Relaxed structures: YIr2

One point defect at a time was put into YIr2: Y vacancy; H interstitial. The perfect cell has 24 atoms. Its lattice was held, and the atoms relaxed.

A neutral H interstitial in YIr2 (Fd-3m), 24-atom cell, relaxed in r2SCAN (VASP):
25
Lattice="-7.5481 0 0 0 0 7.5481 0 7.5481 0" pbc="T T T"
Y -3.774 3.771 0.004
Ir -2.841 0.946 0.946
Ir -6.646 4.738 0.917
Ir -0.937 2.822 0.951
Ir -4.69 6.594 0.951
Y -5.682 1.837 1.837
Y -1.888 5.672 1.87
Ir -0.937 0.951 2.822
Ir -2.839 2.821 2.821
Ir -4.697 4.772 2.774
Ir -6.645 6.597 2.804
H -5.512 3.414 3.414
Y -3.774 0.004 3.771
Y -0.103 3.771 3.771
Ir -6.646 0.917 4.738
Ir -2.865 4.72 4.72
Ir -0.953 6.583 4.709
Ir -4.697 2.774 4.772
Y -5.673 5.648 5.648
Y -1.888 1.87 5.672
Ir -4.69 0.951 6.594
Ir -6.645 2.804 6.597
Ir -0.953 4.709 6.583
Ir -2.862 6.589 6.589
Y -0.012 7.526 7.526

A neutral H interstitial in YIr2 (Fd-3m), 24-atom cell, relaxed in PBEsol (VASP):
25
Lattice="-7.4953 0 0 0 0 7.4953 0 7.4953 0" pbc="T T T"
Y -3.75 3.746 0.008
Ir -2.821 0.938 0.938
Ir -0.933 2.802 0.943
Ir -6.596 4.701 0.917
Ir -4.663 6.549 0.942
Y -5.645 1.818 1.818
Y -1.874 5.633 1.859
Ir -0.933 0.943 2.802
Ir -2.822 2.801 2.801
Ir -4.66 4.741 2.763
Ir -6.596 6.552 2.788
H -5.483 3.365 3.365
Y -3.75 0.008 3.746
Y -0.098 3.746 3.746
Ir -6.596 0.917 4.701
Ir -4.66 2.763 4.741
Ir -2.839 4.687 4.687
Ir -0.945 6.542 4.678
Y -1.874 1.859 5.633
Y -5.633 5.609 5.609
Ir -4.663 0.942 6.549
Ir -0.945 4.678 6.542
Ir -2.84 6.544 6.544
Ir -6.596 2.788 6.552
Y -0.015 7.473 7.473
